Relaxed structures from a DFT study of interstitial Li in BeO (P63mc)

They can include metastable forms, forms that only their symmetry keeps from distorting, and reference structures, such as a clean host or a free molecule. Many lattices were held, and may come from another functional.

A supercell with the defect (36 Be, 1 Li and 36 O atoms, charge +1), relaxed in r2SCAN:
73
Lattice="8.0785 0 0 4.0393 6.9962 0 0 0 8.7474" pbc="T T T"
Be 5.387 1.558 0.003
Be 4.049 3.89 0.01
Be 6.726 3.89 0.01
Be 5.387 6.208 0.01
Be 8.076 6.215 0.003
Be 10.777 6.215 0.003
Li 1.347 2.332 0.797
O 2.698 1.551 1.647
O 8.076 1.551 1.647
O 9.427 3.89 1.647
O 5.387 1.553 1.65
O 4.047 3.889 1.662
O 6.728 3.889 1.662
O 5.387 6.21 1.662
O 8.081 6.217 1.65
O 10.773 6.217 1.65
Be 1.345 0.713 2.249
Be 4.048 0.773 2.196
Be 6.72 0.772 2.196
Be 2.748 3.144 2.249
Be 5.384 3.111 2.199
Be 8.02 3.144 2.249
Be 4.038 5.443 2.199
Be 6.73 5.443 2.199
Be 9.423 5.455 2.196
O 4.035 0.78 3.837
O 6.733 0.78 3.837
O 5.384 3.113 3.845
O 4.04 5.442 3.845
O 6.728 5.442 3.845
O 9.423 5.44 3.837
O 1.345 0.775 3.856
O 2.695 3.113 3.856
O 8.073 3.113 3.856
Be 2.7 1.55 4.384
Be 5.387 1.557 4.368
Be 8.075 1.55 4.384
Be 4.05 3.89 4.391
Be 6.725 3.89 4.391
Be 9.426 3.891 4.384
Be 5.387 6.207 4.391
Be 8.077 6.215 4.368
Be 10.776 6.215 4.368
O 2.697 1.552 6.037
O 5.387 1.556 6.014
O 8.078 1.552 6.037
O 4.04 3.885 6.04
O 6.735 3.885 6.04
O 9.427 3.888 6.037
O 5.387 6.218 6.04
O 8.078 6.216 6.014
O 10.775 6.216 6.014
Be 1.345 0.776 6.55
Be 4.053 0.77 6.523
Be 6.715 0.77 6.523
Be 2.693 3.112 6.549
Be 8.075 3.112 6.549
Be 9.423 5.46 6.523
Be 5.384 3.11 6.562
Be 4.037 5.443 6.562
Be 6.731 5.443 6.562
O 1.345 0.797 8.233
O 4.073 0.758 8.187
O 6.695 0.758 8.187
O 2.675 3.101 8.233
O 5.384 3.107 8.221
O 8.093 3.101 8.233
O 4.035 5.444 8.221
O 6.733 5.444 8.221
O 9.423 5.484 8.186
Be 2.81 1.486 8.657
Be 7.964 1.486 8.657
Be 9.426 4.019 8.656

A supercell with the defect (96 Be, 1 Li and 96 O atoms, charge +1), relaxed in r2SCAN:
193
Lattice="10.7714 0 0 5.3857 9.3283 0 0 0 13.1211" pbc="T T T"
Be 5.412 1.555 0.001
Be 8.052 1.556 0.001
Be 4.051 3.893 0.007
Be 6.732 3.89 0.001
Be 9.413 3.893 0.007
Be 5.388 6.217 0.001
Be 8.075 6.217 0.001
Be 10.757 6.241 0.001
Be 13.478 6.241 0.001
Be 6.732 8.537 0.007
Be 9.437 8.527 0.001
Be 14.798 8.527 0.001
Be 12.118 8.551 -0.001
Li 1.346 2.332 0.788
O 2.697 1.552 1.644
O 10.767 1.552 1.643
O 12.117 3.892 1.644
O 5.386 1.554 1.651
O 8.078 1.554 1.651
O 4.048 3.892 1.66
O 6.732 3.886 1.654
O 9.416 3.892 1.66
O 5.385 6.219 1.654
O 8.078 6.219 1.654
O 10.771 6.219 1.651
O 13.464 6.219 1.651
O 6.732 8.54 1.66
O 9.425 8.55 1.651
O 12.118 8.551 1.651
O 14.81 8.551 1.651
Be 1.347 0.708 2.248
Be 4.056 0.768 2.198
Be 6.732 0.774 2.194
Be 9.409 0.768 2.198
Be 2.753 3.144 2.247
Be 5.398 3.109 2.196
Be 8.067 3.11 2.196
Be 10.712 3.145 2.248
Be 6.732 5.442 2.194
Be 4.045 5.452 2.196
Be 9.419 5.452 2.196
Be 12.118 5.46 2.198
Be 5.38 7.763 2.196
Be 8.085 7.763 2.196
Be 10.775 7.776 2.194
Be 13.461 7.776 2.194
O 4.038 0.778 3.839
O 6.732 0.778 3.84
O 9.427 0.778 3.839
O 5.387 3.11 3.843
O 8.078 3.11 3.843
O 4.04 5.442 3.843
O 6.732 5.442 3.842
O 9.425 5.442 3.843
O 12.118 5.44 3.839
O 5.386 7.773 3.843
O 8.079 7.773 3.843
O 10.771 7.774 3.84
O 13.465 7.774 3.84
O 1.347 0.773 3.851
O 2.697 3.112 3.851
O 10.768 3.112 3.851
Be 2.699 1.551 4.392
Be 5.388 1.555 4.381
Be 8.076 1.555 4.381
Be 10.765 1.551 4.392
Be 4.05 3.893 4.392
Be 6.732 3.888 4.382
Be 9.413 3.893 4.392
Be 12.118 3.894 4.392
Be 5.387 6.218 4.382
Be 8.077 6.218 4.382
Be 10.769 6.221 4.381
Be 13.466 6.221 4.381
Be 6.732 8.537 4.392
Be 9.426 8.548 4.381
Be 14.81 8.548 4.381
Be 12.118 8.551 4.378
O 2.692 1.555 6.032
O 5.385 1.555 6.028
O 8.079 1.555 6.028
O 10.771 1.555 6.032
O 4.04 3.887 6.032
O 6.732 3.887 6.029
O 9.424 3.887 6.032
O 12.118 3.886 6.032
O 5.386 6.218 6.029
O 8.078 6.218 6.029
O 10.771 6.218 6.028
O 13.464 6.218 6.028
O 6.732 8.55 6.032
O 9.424 8.551 6.028
O 12.118 8.551 6.024
O 14.811 8.551 6.028
Be 1.347 0.776 6.567
Be 4.042 0.776 6.564
Be 6.732 0.776 6.559
Be 9.423 0.776 6.564
Be 2.695 3.11 6.567
Be 5.388 3.11 6.565
Be 8.077 3.11 6.565
Be 10.77 3.11 6.567
Be 4.041 5.443 6.565
Be 6.732 5.442 6.565
Be 9.424 5.443 6.565
Be 12.118 5.444 6.564
Be 5.385 7.772 6.565
Be 8.08 7.772 6.565
Be 10.773 7.774 6.559
Be 13.463 7.774 6.559
O 1.347 0.778 8.22
O 4.039 0.778 8.215
O 6.732 0.777 8.209
O 9.426 0.778 8.215
O 2.693 3.109 8.22
O 5.386 3.111 8.215
O 8.079 3.111 8.215
O 10.772 3.109 8.22
O 4.041 5.441 8.215
O 6.732 5.442 8.217
O 9.424 5.441 8.215
O 12.118 5.441 8.215
O 5.387 7.773 8.215
O 8.078 7.773 8.215
O 10.772 7.774 8.209
O 13.464 7.774 8.209
Be 2.694 1.553 8.742
Be 5.389 1.556 8.738
Be 8.074 1.556 8.738
Be 10.769 1.553 8.742
Be 4.041 3.888 8.745
Be 6.732 3.888 8.747
Be 9.422 3.888 8.745
Be 12.118 3.889 8.742
Be 5.387 6.218 8.747
Be 8.077 6.218 8.747
Be 10.768 6.221 8.738
Be 13.467 6.221 8.738
Be 6.732 8.548 8.745
Be 9.425 8.546 8.738
Be 14.81 8.546 8.738
Be 12.118 8.551 8.74
O 2.696 1.552 10.41
O 5.39 1.556 10.392
O 8.074 1.556 10.392
O 10.768 1.552 10.41
O 4.036 3.885 10.406
O 6.732 3.887 10.404
O 9.427 3.885 10.406
O 12.117 3.891 10.41
O 5.386 6.218 10.404
O 8.078 6.218 10.404
O 10.768 6.222 10.392
O 13.468 6.222 10.392
O 9.426 8.546 10.392
O 14.809 8.546 10.392
O 6.732 8.554 10.406
O 12.118 8.551 10.397
Be 1.347 0.775 10.916
Be 4.061 0.765 10.896
Be 6.732 0.776 10.924
Be 9.403 0.765 10.896
Be 2.696 3.111 10.916
Be 5.388 3.11 10.929
Be 8.076 3.11 10.929
Be 10.769 3.111 10.916
Be 4.041 5.444 10.929
Be 6.732 5.442 10.933
Be 9.424 5.444 10.929
Be 12.118 5.467 10.896
Be 5.385 7.771 10.929
Be 8.08 7.771 10.929
Be 10.773 7.774 10.924
Be 13.463 7.774 10.924
O 1.347 0.796 12.605
O 4.086 0.751 12.561
O 6.732 0.777 12.583
O 9.378 0.751 12.561
O 2.677 3.1 12.605
O 5.383 3.107 12.59
O 8.082 3.107 12.59
O 10.788 3.1 12.605
O 4.036 5.44 12.59
O 6.732 5.442 12.59
O 9.429 5.44 12.59
O 12.118 5.496 12.561
O 5.385 7.778 12.59
O 8.079 7.778 12.59
O 10.772 7.774 12.583
O 13.464 7.774 12.583
Be 2.817 1.482 13.029
Be 10.647 1.483 13.029
Be 12.117 4.03 13.029

A supercell with the defect (36 Be, 1 Li and 36 O atoms, charge +1), relaxed in HSE06 with r2SCAN's correction to the forces for the k-mesh:
73
Lattice="8.0527 0 0 4.0263 6.9738 0 0 0 8.7199" pbc="T T T"
Be 5.37 1.552 0.003
Be 4.036 3.878 0.01
Be 6.704 3.878 0.01
Be 5.37 6.188 0.01
Be 8.05 6.195 0.003
Be 10.742 6.195 0.003
Li 1.342 2.325 0.796
O 2.69 1.546 1.641
O 5.37 1.548 1.644
O 8.05 1.546 1.641
O 9.397 3.878 1.641
O 8.055 6.197 1.644
O 10.738 6.197 1.644
O 4.034 3.876 1.656
O 6.706 3.876 1.656
O 5.37 6.19 1.656
Be 1.341 0.712 2.241
Be 4.036 0.769 2.189
Be 6.698 0.769 2.189
Be 2.738 3.132 2.241
Be 5.367 3.101 2.192
Be 7.996 3.132 2.241
Be 4.025 5.425 2.192
Be 6.709 5.425 2.192
Be 9.393 5.438 2.189
O 1.34 0.772 3.845
O 4.022 0.778 3.824
O 6.711 0.778 3.824
O 2.686 3.103 3.845
O 5.367 3.103 3.832
O 8.048 3.103 3.845
O 4.027 5.424 3.832
O 6.707 5.424 3.832
O 9.393 5.423 3.824
Be 2.691 1.545 4.371
Be 8.049 1.545 4.371
Be 5.37 1.552 4.354
Be 4.036 3.878 4.377
Be 6.703 3.878 4.377
Be 9.396 3.879 4.371
Be 5.37 6.188 4.377
Be 8.051 6.196 4.354
Be 10.741 6.196 4.354
O 2.688 1.547 6.018
O 8.052 1.547 6.018
O 5.37 1.551 5.995
O 4.027 3.872 6.02
O 6.713 3.872 6.02
O 9.397 3.875 6.018
O 5.37 6.198 6.02
O 8.052 6.196 5.995
O 10.741 6.196 5.995
Be 1.341 0.774 6.53
Be 4.04 0.767 6.504
Be 6.694 0.767 6.504
Be 2.685 3.101 6.53
Be 5.367 3.1 6.541
Be 8.05 3.101 6.53
Be 4.024 5.425 6.541
Be 6.71 5.425 6.541
Be 9.393 5.443 6.504
O 1.34 0.794 8.207
O 4.061 0.755 8.16
O 6.673 0.755 8.16
O 2.667 3.092 8.207
O 5.367 3.098 8.195
O 8.067 3.092 8.207
O 4.022 5.427 8.194
O 6.712 5.427 8.195
O 9.393 5.467 8.16
Be 2.798 1.483 8.632
Be 7.941 1.483 8.633
Be 9.396 4.003 8.632

A supercell with the defect (36 Be, 1 Li and 36 O atoms, charge +1), relaxed in PBEsol with r2SCAN's correction to the forces for the k-mesh:
73
Lattice="8.0834 0 0 4.0417 7.0004 0 0 0 8.7516" pbc="T T T"
Be 5.39 1.558 0.003
Be 4.051 3.892 0.01
Be 6.73 3.892 0.009
Be 5.39 6.212 0.01
Be 8.081 6.219 0.003
Be 10.783 6.219 0.003
Li 1.347 2.334 0.802
O 2.701 1.551 1.647
O 8.08 1.551 1.647
O 9.433 3.893 1.647
O 5.391 1.554 1.65
O 4.05 3.891 1.661
O 6.732 3.891 1.661
O 5.391 6.213 1.661
O 8.085 6.221 1.65
O 10.78 6.221 1.65
Be 1.346 0.714 2.249
Be 4.051 0.773 2.197
Be 6.724 0.773 2.197
Be 2.749 3.145 2.249
Be 5.387 3.113 2.2
Be 8.026 3.145 2.249
Be 4.04 5.446 2.2
Be 6.735 5.446 2.2
Be 9.429 5.458 2.197
O 4.038 0.781 3.839
O 6.737 0.781 3.839
O 5.387 3.115 3.846
O 4.042 5.445 3.846
O 6.732 5.445 3.846
O 9.429 5.444 3.839
O 1.345 0.776 3.86
O 2.696 3.115 3.86
O 8.079 3.115 3.86
Be 2.701 1.551 4.388
Be 5.39 1.558 4.37
Be 8.08 1.551 4.388
Be 4.052 3.892 4.394
Be 6.729 3.892 4.394
Be 9.432 3.893 4.388
Be 5.39 6.211 4.394
Be 8.082 6.219 4.37
Be 10.783 6.219 4.37
O 2.698 1.553 6.041
O 5.391 1.557 6.016
O 8.083 1.553 6.041
O 4.043 3.887 6.043
O 6.739 3.887 6.043
O 9.433 3.89 6.041
O 5.391 6.222 6.043
O 8.082 6.219 6.016
O 10.783 6.219 6.016
Be 4.056 0.77 6.527
Be 6.719 0.77 6.527
Be 9.429 5.464 6.527
Be 1.346 0.777 6.555
Be 2.695 3.113 6.555
Be 5.387 3.112 6.565
Be 8.08 3.113 6.555
Be 4.04 5.446 6.565
Be 6.735 5.446 6.565
O 1.345 0.798 8.237
O 4.079 0.757 8.188
O 6.695 0.757 8.188
O 2.676 3.103 8.237
O 5.387 3.109 8.224
O 8.098 3.103 8.237
O 4.037 5.448 8.224
O 6.737 5.448 8.224
O 9.429 5.491 8.188
Be 2.811 1.488 8.663
Be 7.97 1.487 8.663
Be 9.432 4.021 8.662
